Relaxed structures: HfSnS2Se2

One point defect at a time was put into HfSnS2Se2: S-on-Sn antisite; Se interstitial; Sn interstitial. The perfect cell has 24 atoms. Its lattice was held, and the atoms relaxed.

A neutral S-on-Sn antisite in HfSnS2Se2 (P2/m), 24-atom cell, relaxed in PBE+D3(BJ) (VASP):
24
Lattice="-5.8219 0 6.376 6.0134 0 6.5581 -5.9176 7.3986 -0.091" pbc="T T T"
S -1.275 1.717 1.07
Se 1.569 0.012 1.985
Se -4.249 3.63 2.162
Hf -5.974 5.465 3.022
Hf 0.074 1.856 3.356
Se -7.468 7.371 4.188
Se -1.594 3.664 4.257
S -4.408 5.598 5.171
S -4.499 1.717 5.324
S 1.55 1.844 5.364
Sn -5.8 3.826 6.368
Sn -5.828 7.381 6.372
S -5.713 0.361 6.479
Sn 0.148 3.802 6.492
S -1.321 1.906 7.514
S -7.237 5.554 7.527
S -1.347 5.534 7.603
Se -4.197 3.687 8.513
Se -4.18 7.376 8.555
Hf 0.019 1.742 9.638
Hf -5.747 5.537 9.727
Se -7.401 7.375 10.65
Se -1.456 3.65 10.823
S -4.28 5.54 11.7

A neutral Se interstitial in HfSnS2Se2 (P2/m), 24-atom cell, relaxed in PBE+D3(BJ) (VASP):
25
Lattice="-5.8219 0 6.376 6.0134 0 6.5581 -5.9176 7.3986 -0.091" pbc="T T T"
S -1.338 1.976 1.059
Se -4.207 3.779 2.036
Se 1.591 0.176 2.186
Hf -5.943 5.688 2.976
Hf -0.134 2.027 3.358
Se -1.72 4.128 3.487
Se -7.485 7.393 4.181
S -4.373 1.916 5.129
S -4.331 5.589 5.093
S 1.678 1.9 5.164
Se -1.685 2.988 5.622
Sn 0.296 0.058 6.328
Sn -5.688 3.783 6.328
Sn -5.801 0.12 6.389
Sn 0.585 3.891 6.385
S -7.091 5.681 7.366
S -1.298 5.679 7.527
S -1.316 1.548 7.686
Se 1.93 0.196 8.522
Se -4.095 3.713 8.549
Hf -5.507 5.777 9.382
Hf 0.103 1.964 9.641
Se -1.319 0.036 10.738
Se -1.416 3.772 10.725
S -4.183 5.754 11.584

A neutral Sn interstitial in HfSnS2Se2 (P2/m), 24-atom cell, relaxed in PBE+D3(BJ) (VASP):
{"group": "C2/m", "cell": {"a": 11.837, "b": 14.797, "c": 8.634, "beta": 131.52}, "sites": [["Hf", "4g", 0, 0.1214, 0], ["Hf", "4g", 0, 0.3629, 0], ["S", "8j", 0.2175, 0.1344, 0.6961], ["S", "8j", 0.2254, 0.3767, 0.6804], ["Se", "4i", 0.048, 0.5, 0.8519], ["Se", "4i", 0.0701, 0, 0.8494], ["Se", "8j", 0.0516, 0.2458, 0.8277], ["Sn", "2d", 0, 0.5, 0.5], ["Sn", "4f", 0.25, 0.25, 0.5], ["Sn", "4i", 0.2188, 0, 0.5123]]}
